Relaxed structures: Gd3AlC

In Gd3AlC, every C atom was replaced by B or Ge. Each began in the structure of Gd3AlC, and the atoms and the lattice relaxed within its symmetry.

Gd3AlB (Pm-3m), spin-polarized, relaxed in PBE (VASP):
{"group": "Pm-3m", "cell": {"a": 5.044}, "sites": [["Al", "1a", 0, 0, 0], ["B", "1b", 0.5, 0.5, 0.5], ["Gd", "3c", 0, 0.5, 0.5]]}

Gd3AlB (Pm-3m), held on the lattice of Gd3AlC, spin-polarized, relaxed in PBE (VASP):
{"group": "Pm-3m", "cell": {"a": 4.938}, "sites": [["Al", "1a", 0, 0, 0], ["B", "1b", 0.5, 0.5, 0.5], ["Gd", "3c", 0, 0.5, 0.5]]}
